Relaxed structures: PbSiGe2

One point defect at a time was put into PbSiGe2: Ge vacancy (next to 4 Ge); Si-on-Ge antisite (next to 3 Ge and 1 Pb); Pb vacancy (next to 3 Ge and 1 Si). The perfect cell has 32 atoms. Its lattice was held, and the atoms relaxed.

A neutral Ge vacancy (next to 4 Ge) in PbSiGe2 (P3m1), 32-atom cell, relaxed in PBEsol (VASP):
{"group": "P3m1", "cell": {"a": 8.325, "c": 13.859}, "sites": [["Ge", "1a", 0, 0, 0.5827], ["Ge", "1a", 0, 0, 0.9413], ["Ge", "1c", "2/3", "1/3", 0.1333], ["Ge", "3d", 0.0089, 0.5044, 0.0925], ["Ge", "3d", 0.1471, 0.2942, 0.1272], ["Ge", "3d", 0.501, 0.002, 0.5816], ["Ge", "3d", 0.5011, 0.0021, 0.913], ["Pb", "1b", "1/3", "2/3", 0.6668], ["Pb", "1c", "2/3", "1/3", 0.333], ["Pb", "3d", 0.1652, 0.3303, 0.329], ["Pb", "3d", 0.3302, 0.1651, 0.6709], ["Si", "1a", 0, 0, 0.4133], ["Si", "1b", "1/3", "2/3", 0.8622], ["Si", "3d", 0.0012, 0.5006, 0.4114], ["Si", "3d", 0.3273, 0.1636, 0.8679]]}

A neutral Si-on-Ge antisite (next to 3 Ge and 1 Pb) in PbSiGe2 (P3m1), 32-atom cell, relaxed in PBEsol (VASP):
{"group": "P3m1", "cell": {"a": 8.325, "c": 13.859}, "sites": [["Ge", "1b", "1/3", "2/3", 0.0876], ["Ge", "1b", "1/3", "2/3", 0.5836], ["Ge", "1b", "1/3", "2/3", 0.9096], ["Ge", "3d", 0.0004, 0.5002, 0.1416], ["Ge", "3d", 0.3287, 0.1644, 0.0883], ["Ge", "3d", 0.3326, 0.1663, 0.5829], ["Ge", "3d", 0.3327, 0.1663, 0.91], ["Pb", "1a", 0, 0, 0.3357], ["Pb", "1c", "2/3", "1/3", 0.665], ["Pb", "3d", 0, 0.5, 0.3395], ["Pb", "3d", 0.1666, 0.3332, 0.6656], ["Si", "1a", 0, 0, 0.1404], ["Si", "1b", "1/3", "2/3", 0.4145], ["Si", "1c", "2/3", "1/3", 0.8601], ["Si", "3d", 0.1666, 0.3332, 0.8598], ["Si", "3d", 0.3318, 0.1659, 0.4135]]}

A neutral Pb vacancy (next to 3 Ge and 1 Si) in PbSiGe2 (P3m1), 32-atom cell, relaxed in PBEsol (VASP):
{"group": "P3m1", "cell": {"a": 8.325, "c": 13.859}, "sites": [["Ge", "1b", "1/3", "2/3", 0.1479], ["Ge", "1c", "2/3", "1/3", 0.0839], ["Ge", "1c", "2/3", "1/3", 0.5828], ["Ge", "1c", "2/3", "1/3", 0.9028], ["Ge", "3d", 0.1104, 0.2208, 0.5982], ["Ge", "3d", 0.1647, 0.3294, 0.903], ["Ge", "3d", 0.1674, 0.3348, 0.0851], ["Ge", "3d", 0.3321, 0.1661, 0.1387], ["Pb", "1b", "1/3", "2/3", 0.357], ["Pb", "3d", 0.0249, 0.5125, 0.6544], ["Pb", "3d", 0.3233, 0.1617, 0.3383], ["Si", "1a", 0, 0, 0.8427], ["Si", "1c", "2/3", "1/3", 0.4135], ["Si", "3d", 0.0018, 0.5009, 0.853], ["Si", "3d", 0.1622, 0.3244, 0.4308]]}
